Relaxed structures: Ti4Fe4Co15Au

A second Au atom was put on Co sites at different distances from the first, in Au-doped TiFeCo4. All runs used one cell of 24 atoms, in which the atoms and the lattice relaxed.

Ti4Fe4Co15Au (R3m), spin-polarized, relaxed in r2SCAN (doubtful):
{"group": "R3m", "cell": {"a": 9.338, "c": 11.767}, "sites": [["Au", "3a", 0, 0, 0.3739], ["Co", "9b", 0.0029, 0.5014, 0.3752], ["Co", "9b", 0.0841, 0.1681, 0.549], ["Co", "9b", 0.1687, 0.0843, 0.1975], ["Co", "18c", 0.0003, 0.2502, 0.8753], ["Fe", "3a", 0, 0, 0.7535], ["Fe", "9b", 0.0084, 0.5042, 0.7547], ["Ti", "3a", 0, 0, 0.9925], ["Ti", "9b", 0.1684, 0.3367, 0.3332]]}

Ti4Fe4Co15Au (R3m), spin-polarized, relaxed in PBEsol (doubtful):
{"group": "R3m", "cell": {"a": 9.224, "c": 11.58}, "sites": [["Au", "3a", 0, 0, 0.3751], ["Co", "9b", 0.0009, 0.5005, 0.3751], ["Co", "9b", 0.0837, 0.1674, 0.5508], ["Co", "9b", 0.1676, 0.0838, 0.1978], ["Co", "18c", 0.0004, 0.2501, 0.8747], ["Fe", "3a", 0, 0, 0.753], ["Fe", "9b", 0.0095, 0.5048, 0.7524], ["Ti", "3a", 0, 0, 0.9947], ["Ti", "9b", 0.1693, 0.3386, 0.3337]]}

Ti2Fe2Co7Au (Cm), close pair, spin-polarized, relaxed in r2SCAN (doubtful):
{"group": "Cm", "cell": {"a": 9.72, "b": 9.388, "c": 6.712, "beta": 90.39}, "sites": [["Au", "2a", 0.1509, 0.5, 0.5891], ["Au", "2a", 0.3833, 0, 0.6406], ["Co", "2a", 0.1276, 0, 0.6178], ["Co", "2a", 0.4001, 0.5, 0.6643], ["Co", "4b", 0.1243, 0.2491, 0.1318], ["Co", "4b", 0.2354, 0.1268, 0.8873], ["Co", "4b", 0.2478, 0.375, 0.8886], ["Co", "4b", 0.3745, 0.2513, 0.1184], ["Co", "4b", 0.492, 0.1255, 0.3507], ["Co", "4b", 0.4944, 0.3761, 0.3771], ["Fe", "2a", 0.249, 0, 0.2354], ["Fe", "2a", 0.2571, 0.5, 0.2231], ["Fe", "4b", 0.4977, 0.2644, 0.7529], ["Ti", "2a", 0.0012, 0, 0.0162], ["Ti", "2a", 0.0019, 0.5, 0.0099], ["Ti", "4b", 0.2483, 0.2396, 0.4951]]}

Ti2Fe2Co7Au (Cm), close pair, spin-polarized, relaxed in PBEsol (doubtful):
{"group": "Cm", "cell": {"a": 9.498, "b": 9.248, "c": 6.665, "beta": 90.06}, "sites": [["Au", "2a", 0.1507, 0.5, 0.5843], ["Au", "2a", 0.3841, 0, 0.6501], ["Co", "2a", 0.129, 0, 0.6099], ["Co", "2a", 0.3992, 0.5, 0.6621], ["Co", "4b", 0.1291, 0.25, 0.1421], ["Co", "4b", 0.2288, 0.1264, 0.886], ["Co", "4b", 0.2462, 0.3744, 0.883], ["Co", "4b", 0.3774, 0.2507, 0.1099], ["Co", "4b", 0.4851, 0.1255, 0.3548], ["Co", "4b", 0.4906, 0.3759, 0.3765], ["Fe", "2a", 0.2465, 0, 0.24], ["Fe", "2a", 0.2623, 0.5, 0.2251], ["Fe", "4b", 0.0023, 0.2373, 0.761], ["Ti", "2a", 0.0008, 0, 0.0104], ["Ti", "2a", 0.0056, 0.5, 0.013], ["Ti", "4b", 0.2513, 0.2415, 0.4892]]}

Ti2Fe2Co7Au (P1), middle pair, spin-polarized, relaxed in r2SCAN (doubtful):
24
Lattice="-6.6784 0.0011 0.0007 0.0024 0.1481 -6.756 -0.0008 -6.7715 0.148" pbc="T T T"
Ti -6.649 0.084 -6.681
Co -5.859 -4.09 -5.933
Co -0.827 -2.389 -5.86
Co -2.511 -0.71 -5.883
Co -4.173 -5.806 -5.805
Fe -1.744 -4.9 -5.181
Fe -5.013 -1.625 -5.097
Co -4.117 -3.841 -4.476
Co -0.846 -0.735 -4.2
Co -2.48 -2.305 -4.129
Au -5.834 -5.662 -3.925
Ti -3.344 -0.056 -3.378
Ti 0.001 -3.173 -3.308
Au -2.486 -4.341 -2.61
Co -4.191 -2.51 -2.478
Co -5.812 -0.923 -2.55
Co -0.781 -6.171 -2.055
Fe -1.679 -1.613 -1.586
Fe -5.083 -5.111 -1.354
Co -5.855 -2.524 -0.797
Co -4.164 -0.85 -0.82
Co -0.834 -4.205 -0.726
Co -2.526 -5.917 -0.603
Ti -3.314 -3.322 -0.001

Ti2Fe2Co7Au (P1), middle pair, spin-polarized, relaxed in PBEsol (doubtful):
24
Lattice="-6.5795 0.0009 -0.0009 0.0008 0.116 -6.6594 -0.0009 -6.6703 0.1159" pbc="T T T"
Ti -6.571 0.061 -6.602
Co -5.788 -4.067 -5.867
Co -0.816 -2.394 -5.775
Co -2.476 -0.744 -5.827
Co -4.111 -5.754 -5.704
Fe -1.694 -4.863 -5.131
Fe -4.929 -1.58 -5.037
Co -4.083 -3.798 -4.42
Co -0.821 -0.72 -4.151
Co -2.442 -2.29 -4.091
Au -5.748 -5.585 -3.869
Ti -6.574 -3.116 -3.296
Ti -3.284 -0.102 -3.307
Au -2.458 -4.305 -2.618
Co -4.111 -2.499 -2.45
Co -5.732 -0.929 -2.511
Co -0.793 -6.09 -2.066
Fe -1.639 -1.638 -1.565
Fe -4.985 -5.025 -1.356
Co -0.822 -4.134 -0.783
Co -5.767 -2.474 -0.776
Co -4.106 -0.824 -0.827
Co -2.499 -5.822 -0.62
Ti -3.283 -3.279 0

Ti2Fe2Co7Au (Pm), far pair, spin-polarized, relaxed in r2SCAN (doubtful):
{"group": "Pm", "cell": {"a": 4.93, "b": 4.647, "c": 6.699, "beta": 93.14}, "sites": [["Au", "1a", 0.7549, 0, 0.6329], ["Co", "1a", 0.2523, 0, 0.6207], ["Co", "1b", 0.2483, 0.5, 0.1298], ["Co", "1b", 0.7472, 0.5, 0.1233], ["Co", "2c", 0.0064, 0.2498, 0.3647], ["Co", "2c", 0.477, 0.2507, 0.8879], ["Fe", "1a", 0.5059, 0, 0.2362], ["Fe", "1b", 0.0407, 0.5, 0.7409], ["Ti", "1a", 0.9897, 0, 0.0138], ["Ti", "1b", 0.494, 0.5, 0.4974]]}

Ti2Fe2Co7Au (Pm), far pair, spin-polarized, relaxed in PBEsol (doubtful):
{"group": "Pm", "cell": {"a": 4.778, "b": 4.602, "c": 6.654, "beta": 91.87}, "sites": [["Au", "1a", 0.7777, 0, 0.6498], ["Co", "1a", 0.276, 0, 0.5925], ["Co", "1b", 0.2598, 0.5, 0.1396], ["Co", "1b", 0.7483, 0.5, 0.1099], ["Co", "2c", 0.4571, 0.2471, 0.8835], ["Co", "2c", 0.9935, 0.2517, 0.3634], ["Fe", "1a", 0.5041, 0, 0.2457], ["Fe", "1b", 0.0345, 0.5, 0.7574], ["Ti", "1a", 0.0012, 0, 0.0195], ["Ti", "1b", 0.4972, 0.5, 0.4918]]}
